Relaxed structures: Cd3S2Se

In Cd3S2Se, one Cd atom in 18 (site 5 of 6) was replaced by Al, Mn or Ga. All runs used one cell of 36 atoms, in which the atoms and the lattice relaxed.

Al substituting for Cd (site 5 of 6) in Cd3S2Se (P3m1), 1 in 18, relaxed in PBE (GPAW):
{"group": "P31m", "cell": {"a": 7.352, "c": 20.769}, "sites": [["Al", "1a", 0, 0, 0.1672], ["Cd", "1a", 0, 0, 0.5073], ["Cd", "1a", 0, 0, 0.8265], ["Cd", "2b", "1/3", "2/3", 0.165], ["Cd", "2b", "1/3", "2/3", 0.5029], ["Cd", "2b", "1/3", "2/3", 0.8298], ["Cd", "3c", 0, 0.3288, 0.3438], ["Cd", "3c", 0, 0.331, 0.9909], ["Cd", "3c", 0, 0.3355, 0.6664], ["S", "1a", 0, 0, 0.3822], ["S", "1a", 0, 0, 0.7035], ["S", "2b", "1/3", "2/3", 0.3771], ["S", "2b", "1/3", "2/3", 0.7061], ["S", "3c", 0, 0.3303, 0.8689], ["S", "3c", 0, 0.3354, 0.542], ["Se", "1a", 0, 0, 0.0488], ["Se", "2b", "1/3", "2/3", 0.0377], ["Se", "3c", 0, 0.3093, 0.2097]]}

Mn substituting for Cd (site 5 of 6) in Cd3S2Se (P3m1), 1 in 18, spin-polarized, relaxed in PBE (GPAW):
{"group": "P31m", "cell": {"a": 7.335, "c": 20.731}, "sites": [["Cd", "1a", 0, 0, 0.5045], ["Cd", "1a", 0, 0, 0.8284], ["Cd", "2b", "1/3", "2/3", 0.1672], ["Cd", "2b", "1/3", "2/3", 0.503], ["Cd", "2b", "1/3", "2/3", 0.8299], ["Cd", "3c", 0, 0.3298, 0.992], ["Cd", "3c", 0, 0.3317, 0.3405], ["Cd", "3c", 0, 0.3342, 0.6664], ["Mn", "1a", 0, 0, 0.1663], ["S", "1a", 0, 0, 0.3808], ["S", "1a", 0, 0, 0.7047], ["S", "2b", "1/3", "2/3", 0.3789], ["S", "2b", "1/3", "2/3", 0.7058], ["S", "3c", 0, 0.3322, 0.8684], ["S", "3c", 0, 0.3342, 0.5425], ["Se", "1a", 0, 0, 0.044], ["Se", "2b", "1/3", "2/3", 0.0383], ["Se", "3c", 0, 0.3192, 0.2111]]}

Ga substituting for Cd (site 5 of 6) in Cd3S2Se (P3m1), 1 in 18, spin-polarized, relaxed in PBE (GPAW) (doubtful):
{"group": "P31m", "cell": {"a": 7.349, "c": 20.813}, "sites": [["Cd", "1a", 0, 0, 0.5057], ["Cd", "1a", 0, 0, 0.8277], ["Cd", "2b", "1/3", "2/3", 0.1653], ["Cd", "2b", "1/3", "2/3", 0.5043], ["Cd", "2b", "1/3", "2/3", 0.8287], ["Cd", "3c", 0, 0.3311, 0.9902], ["Cd", "3c", 0, 0.3318, 0.3431], ["Cd", "3c", 0, 0.334, 0.6665], ["Ga", "1a", 0, 0, 0.1672], ["S", "1a", 0, 0, 0.3814], ["S", "1a", 0, 0, 0.7046], ["S", "2b", "1/3", "2/3", 0.3796], ["S", "2b", "1/3", "2/3", 0.7053], ["S", "3c", 0, 0.3324, 0.8678], ["S", "3c", 0, 0.3341, 0.5425], ["Se", "1a", 0, 0, 0.0434], ["Se", "2b", "1/3", "2/3", 0.0377], ["Se", "3c", 0, 0.3211, 0.2119]]}
